Crystal record: BiSbO4 (Cm)

This crystal was derived from BiTaO4 (Cm) by replacing Ta by Sb.

We optimised the atoms and lattice with plane-wave r2SCAN in our DFT code, keeping the symmetry. We then ran the hybrid HSE06 (VASP) on the result. For comparison we relaxed it with PBEsol (our DFT code).

Computing times, on virtual CPUs of a shared AMD EPYC server
Method | k-points | One run
r2SCAN (our DFT code) | 7×7×7 | 54 s on 1 CPU
PBEsol (our DFT code) | 7×7×7 | 36 s on 1 CPU
r2SCAN+D3(BJ) (our DFT code) | 7×7×7 | 33 s on 1 CPU
r2SCAN-L (VASP) | 7×7×7 | not given
DD-PBE0 (VASP) | 4×4×4 | not given
HSE06 (VASP) | 4×4×4 | not given
RPA@r2SCAN (VASP) | n/a | not given
One run is the wall time to compute the 6-atom cell from scratch, at fixed geometry with those k-points, plus any analysis of its bands, orbitals and charges, which differs between methods. One run of DD-PBE0 (VASP) leaves out the run for its permittivity. The RPA's time for a cell covers about twenty starts of its program, on the primitive cell and several k-meshes, which count as one run.

A machine-learned potential finds that this structure, once disturbed, distorts and gains at least 28 meV per atom. Spin-orbit coupling is left out of the properties listed below, though the crystal holds Bi and Sb.

The crystal is monoclinic (Cm). Its primitive cell in POSCAR format:
BiSbO4
1.0
5.8519 -1.9875 0.1072
5.8519 1.9875 0.1072
-0.4121 0 3.8648
O Sb Bi
4 1 1
Direct
0.1147 0.1147 0.619
0.2778 0.2778 0.1758
0.4518 0.4518 0.7454
0.8133 0.8133 0.6973
0.2801 0.2801 0.6721
0.9951 0.9951 0.0007

Bi has 5 O at 2.13 to 2.67 Å; Sb has 6 O at 1.93 to 2.03 Å.

Band gap (eV): r2SCAN gives 2.80, HSE06 gives 3.56, PBEsol gives 2.07
Formation energy (eV/atom): r2SCAN gives −1.371, PBEsol gives −1.291
Volume per atom (Å³): r2SCAN gives 15.01, PBEsol gives 15.14
Mean static permittivity: r2SCAN gives 15.4, PBEsol gives 17.9
Bulk modulus (GPa): PBEsol gives 99
Harmonic-mean electron mass (m_e): r2SCAN gives 1.271, PBEsol gives 1.032

In r2SCAN the gap is indirect; the valence edge is mainly O p; the conduction edge is mainly Sb s and O p.

At 0 K, r2SCAN finds no imaginary vibration at the zone centre, though the machine-learned potential MACE-MPA-0 finds it unstable, with imaginary vibration in a supercell of 48 atoms (down to 86i cm⁻¹). The RPA's numerical error is about 5 meV per atom in a crystal with a clear gap and 15 in one without, or at times three times that, so it doesn't resolve smaller differences. In RPA@r2SCAN (VASP), at the r2SCAN geometry, this crystal's formation energy from the elements is −1.368 eV/atom.